BaNi2B2O7 (Cmcm)

The starting structure is that of SrGa2B2O7 (Cmcm), with Ga replaced by Ni, and Sr replaced by Ba.

Method
VASP relaxed the atoms and the lattice in PBE+U, with PBE PAW potentials (B, O, Ni_pv, Ba_sv_GW), a 520 eV cutoff, Gaussian smearing of 0.05 eV, U = 6.2 eV on Ni d and 3×3×4 k-points along the computed cell's own vectors. r2SCAN was run once at that geometry, with no U, from the same starting spins. The spins are collinear and spin–orbit coupling is left out, so no moment has an orbital part. An atom's moment is the part within a sphere round it, so the atoms' moments needn't add up to the cell's. In a test, such moments on V to Ni lay typically 0.2 to 0.4 μB from measured ordered moments. In a test, a search of spin orders like the one below ended with antiparallel spins for three in four known antiferromagnets, and with parallel ones for seven in eight ferromagnets.

Computing times, on virtual CPUs of a shared Intel Xeon server
Method | k-points | Work | Runs | Total CPU time
PBE+U (VASP) | 3×3×4 | 1 cell of 24 atoms, relaxed | 12 | 5.1 h
r2SCAN (VASP) | 3×3×4 | 1 cell of 24 atoms, fixed geometry | 1 | 66 min
A total includes any relaxation, mostly from another method's geometry, and further runs for band edges, spin states, other properties or references, whose cells and meshes can differ.

The PBE+U formation energy is against the pure elements, each relaxed by the same method but with no U on Ni. It includes the fitted corrections of Wang et al. (2021) that the Materials Project uses: −0.687 eV for each O and −2.541 eV for each Ni. In a test on known compounds, such values lay typically 0.05 eV per atom from measured enthalpies, and over 0.18 in one case of ten. It doesn't show whether the crystal is stable against other compounds.

Structure
The crystal is orthorhombic (Cmcm). Its 24-atom cell in fractional coordinates:
a, b, c = 7.323, 7.323, 5.859 Å; α, β, γ = 90°, 90°, 73.61°
B 0.505 0.7184 0.75
B 0.2816 0.495 0.75
B 0.7184 0.505 0.25
B 0.495 0.2816 0.25
O 0.3322 0.6678 0.75
O 0.8677 0.8677 0
O 0.5862 0.6801 0.25
O 0.6678 0.3322 0.25
O 0.1323 0.1323 0
O 0.092 0.5078 0.75
O 0.4922 0.908 0.75
O 0.5078 0.092 0.25
O 0.4138 0.3199 0.75
O 0.3199 0.4138 0.25
O 0.908 0.4922 0.25
O 0.8677 0.8677 0.5
O 0.1323 0.1323 0.5
O 0.6801 0.5862 0.75
Ni 0.7133 0.8737 0.25
Ni 0.8737 0.7133 0.75
Ni 0.1263 0.2867 0.25
Ni 0.2867 0.1263 0.75
Ba 0.7999 0.2001 0.75
Ba 0.2001 0.7999 0.25

Spin moments in μB, in the same order of atoms:
PBE+U: 0.00 0.00 0.00 0.00 0.00 0.00 0.11 0.00 0.00 −0.13 0.13 0.13 0.11 −0.11 −0.13 0.00 0.00 −0.11 2.06 −2.06 −2.06 2.06 0.00 0.00
r2SCAN: 0.00 0.00 0.00 0.00 0.00 0.00 0.13 0.00 0.00 −0.15 0.15 0.15 0.13 −0.13 −0.15 0.00 0.00 −0.13 1.86 −1.86 −1.86 1.86 0.00 0.00

Results
Property | Method and value
Net spin moment of the 24-atom cell | PBE+U gives 0.00 μB, r2SCAN gives 0.00 μB
Formation energy | PBE+U gives −2.122 eV/atom
Volume | PBE+U gives 12.56 Å³ per atom

In PBE+U the state given has antiparallel spins that cancel, and a gap at the computed k-points. Its spins started with sizes of 3 μB on Ni. The crystal was first relaxed from a start with parallel spins, and two other patterns of signs were then tried at that geometry. The lower lay 95 meV per atom of Ni below the first state, so it was relaxed in its turn and is the one given. The first had parallel spins, with a net moment of 12.00 μB for this cell. An order that wasn't tried may lie lower. The relaxation kept the symmetry of the atoms and their starting spins. Any distortions of under 0.02 Å were then averaged out.